Relaxed structures: Ba2CuZn

Films of Ba2CuZn with (10-10) faces were cut to different thicknesses. Each has the bulk's composition, and bare surfaces. Indices refer to the conventional cell of the ordered crystal (P63/mmc). The in-plane lattice was held at the bulk's, and all atoms relaxed.

The (10-10) surface of Ba2CuZn (P63/mmc), 3.9 Å film, relaxed in r2SCAN:
8
Lattice="4.5338 0 0 0 17.0699 0 0 0 15.573" pbc="T T F"
Zn 0 4.267 6.352
Ba 0 10.72 6.869
Ba 0 14.885 6.869
Cu 2.267 4.267 7.489
Cu 2.267 12.802 8.084
Ba 0 2.185 8.704
Ba 0 6.35 8.704
Zn 0 12.802 9.221

The (10-10) surface of Ba2CuZn (P63/mmc), 3.9 Å film, relaxed in PBEsol:
8
Lattice="4.4564 0 0 0 16.42 0 0 0 15.573" pbc="T T F"
Zn 0 4.105 6.37
Ba 0 10.288 6.831
Ba 0 14.342 6.831
Cu 2.228 4.105 7.553
Cu 2.228 12.315 8.02
Ba 0 2.078 8.742
Ba 0 6.132 8.742
Zn 0 12.315 9.203

The (10-10) surface of Ba2CuZn (P63/mmc), 7.7 Å film, relaxed in r2SCAN:
16
Lattice="4.5338 0 0 0 17.0699 0 0 0 19.4324" pbc="T T F"
Zn 0 4.267 6.415
Ba 0 10.776 6.693
Ba 0 14.829 6.693
Cu 2.267 4.267 7.592
Cu 2.267 12.802 8.094
Ba 0 2.07 8.827
Ba 0 6.465 8.827
Zn 0 12.802 9.302
Zn 2.267 4.267 10.13
Ba 2.267 10.605 10.605
Ba 2.267 15 10.605
Cu 0 4.267 11.339
Cu 0 12.802 11.84
Ba 2.267 2.241 12.739
Ba 2.267 6.294 12.739
Zn 2.267 12.802 13.018

The (10-10) surface of Ba2CuZn (P63/mmc), 7.7 Å film, relaxed in PBEsol:
16
Lattice="4.4564 0 0 0 16.42 0 0 0 19.4324" pbc="T T F"
Zn 0 4.105 6.471
Ba 0 10.311 6.697
Ba 0 14.319 6.697
Cu 2.228 4.105 7.654
Cu 2.228 12.315 8.026
Ba 0 1.983 8.894
Ba 0 6.227 8.894
Zn 0 12.315 9.25
Zn 2.228 4.105 10.183
Ba 2.228 10.193 10.539
Ba 2.228 14.437 10.539
Cu 0 4.105 11.407
Cu 0 12.315 11.778
Ba 2.228 2.101 12.735
Ba 2.228 6.109 12.735
Zn 2.228 12.315 12.961

The (10-10) surface of Ba2CuZn (P63/mmc), 11.6 Å film, relaxed in r2SCAN:
24
Lattice="4.5338 0 0 0 17.0699 0 0 0 23.2919" pbc="T T F"
Zn 0 4.267 6.544
Ba 0 10.757 6.588
Ba 0 14.847 6.588
Cu 2.267 4.267 7.657
Cu 2.267 12.802 7.935
Ba 0 2.055 8.89
Ba 0 6.48 8.89
Zn 0 12.802 9.191
Zn 2.267 4.267 10.159
Ba 2.267 10.675 10.475
Ba 2.267 14.93 10.475
Cu 0 4.267 11.422
Cu 0 12.802 11.87
Ba 2.267 2.14 12.816
Ba 2.267 6.395 12.816
Zn 2.267 12.802 13.133
Zn 0 4.267 14.101
Ba 0 10.59 14.401
Ba 0 15.015 14.401
Cu 2.267 4.267 15.357
Cu 2.267 12.802 15.635
Ba 0 2.223 16.704
Ba 0 6.312 16.704
Zn 0 12.802 16.748

The (10-10) surface of Ba2CuZn (P63/mmc), 11.6 Å film, relaxed in PBEsol:
24
Lattice="4.4564 0 0 0 16.42 0 0 0 23.2919" pbc="T T F"
Zn 0 4.105 6.614
Ba 0 10.287 6.644
Ba 0 14.343 6.644
Cu 2.228 4.105 7.755
Cu 2.228 12.315 7.919
Ba 0 1.973 8.999
Ba 0 6.237 8.999
Zn 0 12.315 9.18
Zn 2.228 4.105 10.254
Ba 2.228 10.231 10.441
Ba 2.228 14.399 10.441
Cu 0 4.105 11.503
Cu 0 12.315 11.789
Ba 2.228 2.021 12.851
Ba 2.228 6.189 12.851
Zn 2.228 12.315 13.038
Zn 0 4.105 14.111
Ba 0 10.183 14.293
Ba 0 14.447 14.293
Cu 2.228 4.105 15.373
Cu 2.228 12.315 15.537
Ba 0 2.077 16.648
Ba 0 6.133 16.648
Zn 0 12.315 16.678
